Relaxed structures: Bi3TeSe2

Biaxial strain was applied to Bi3TeSe2 in the (0001) plane. Positive strain is tensile. Indices refer to the conventional cell of the ordered crystal (P-3m1). The atoms and the rest of the lattice relaxed, so that the only stress is the imposed one.

Bi3TeSe2 (P-3m1), -3% biaxial strain in the (0001) plane, relaxed in PBE+D3(BJ) (GPAW):
{"group": "P-3m1", "cell": {"a": 4.164, "c": 23.696}, "sites": [["Bi", "2c", 0, 0, 0.1158], ["Bi", "2d", "1/3", "2/3", 0.2941], ["Bi", "2d", "1/3", "2/3", 0.5382], ["Se", "2c", 0, 0, 0.3612], ["Se", "2d", "1/3", "2/3", 0.0505], ["Te", "2d", "1/3", "2/3", 0.7942]]}

Bi3TeSe2 (P-3m1), -1.5% biaxial strain in the (0001) plane, relaxed in PBE+D3(BJ) (GPAW):
{"group": "P-3m1", "cell": {"a": 4.229, "c": 23.269}, "sites": [["Bi", "2c", 0, 0, 0.1153], ["Bi", "2d", "1/3", "2/3", 0.2945], ["Bi", "2d", "1/3", "2/3", 0.5381], ["Se", "2c", 0, 0, 0.3613], ["Se", "2d", "1/3", "2/3", 0.0503], ["Te", "2d", "1/3", "2/3", 0.7942]]}

Bi3TeSe2 (P-3m1), +1.5% biaxial strain in the (0001) plane, relaxed in PBE+D3(BJ) (GPAW):
{"group": "P-3m1", "cell": {"a": 4.357, "c": 22.475}, "sites": [["Bi", "2c", 0, 0, 0.1142], ["Bi", "2d", "1/3", "2/3", 0.2948], ["Bi", "2d", "1/3", "2/3", 0.538], ["Se", "2c", 0, 0, 0.3608], ["Se", "2d", "1/3", "2/3", 0.0502], ["Te", "2d", "1/3", "2/3", 0.7944]]}

Bi3TeSe2 (P-3m1), +3% biaxial strain in the (0001) plane, relaxed in PBE+D3(BJ) (GPAW):
{"group": "P-3m1", "cell": {"a": 4.422, "c": 22.074}, "sites": [["Bi", "2c", 0, 0, 0.1136], ["Bi", "2d", "1/3", "2/3", 0.2949], ["Bi", "2d", "1/3", "2/3", 0.5379], ["Se", "2c", 0, 0, 0.3603], ["Se", "2d", "1/3", "2/3", 0.0502], ["Te", "2d", "1/3", "2/3", 0.7946]]}

Bi3TeSe2 (P-3m1), +3% biaxial strain in the (0001) plane, other dimensions held, relaxed in PBE+D3(BJ) (GPAW):
{"group": "P-3m1", "cell": {"a": 4.422, "c": 22.869}, "sites": [["Bi", "2c", 0, 0, 0.1163], ["Bi", "2d", "1/3", "2/3", 0.2946], ["Bi", "2d", "1/3", "2/3", 0.537], ["Se", "2c", 0, 0, 0.3587], ["Se", "2d", "1/3", "2/3", 0.0544], ["Te", "2d", "1/3", "2/3", 0.7933]]}
